Orthorhombic PdNiSi2 from first principles

PdNiSi2 was built from PdNiGe2 (Pmn21; itself made from NiGe by substitution) by replacing Ge by Si.

The geometry is from LDA (GPAW, 600 eV cutoff) under symmetry constraints. Values from the machine-learned potential MACE-MPA-0 follow a separate relaxation.

Computing times, on virtual CPUs of a shared server
Method | k-points | One run
LDA (GPAW) | 11×7×7 | 2.7 min on 4 CPUs
MACE-MPA-0 | n/a | under 1 s on 1 CPU
One run is the wall time to compute the 8-atom cell from scratch, at fixed geometry with those k-points, plus any analysis of its bands, orbitals and charges, which differs between methods.

The density of states is a broadened average over interpolated bands, and can be 20% or more from the value at the Fermi level itself. The properties listed below are for a state with no moment on Ni.

The crystal is orthorhombic (Pmn21). Its primitive cell in JSON:
{"lattice_angstrom": [[3.384, 0.0, 0.0], [0.0, 5.3228, 0.0], [0.0, 0.0, 5.7717]], "species": ["Ni", "Ni", "Si", "Si", "Si", "Si", "Pd", "Pd"], "fractional": [[0.0, 0.2554, 0.6926], [0.5, 0.7446, 0.1926], [0.5, 0.081, 0.9149], [0.0, 0.4327, 0.0774], [0.5, 0.5673, 0.5774], [0.0, 0.919, 0.4149], [0.5, 0.2392, 0.315], [0.0, 0.7608, 0.815]]}

At 0 K, MACE-MPA-0 finds no imaginary vibration in a supercell of 32 atoms.

Property | Method and value
Formation energy (eV/atom) | LDA gives −0.563, MACE-MPA-0 gives −0.489
Volume per atom (Å³) | LDA gives 12.99, MACE-MPA-0 gives 13.48
Bulk modulus (GPa) | MACE-MPA-0 gives 159
Density of states at E_F (states/eV per atom) | LDA gives 0.29

It has no band gap in LDA, and the states at the Fermi level are mainly Ni d and Pd d.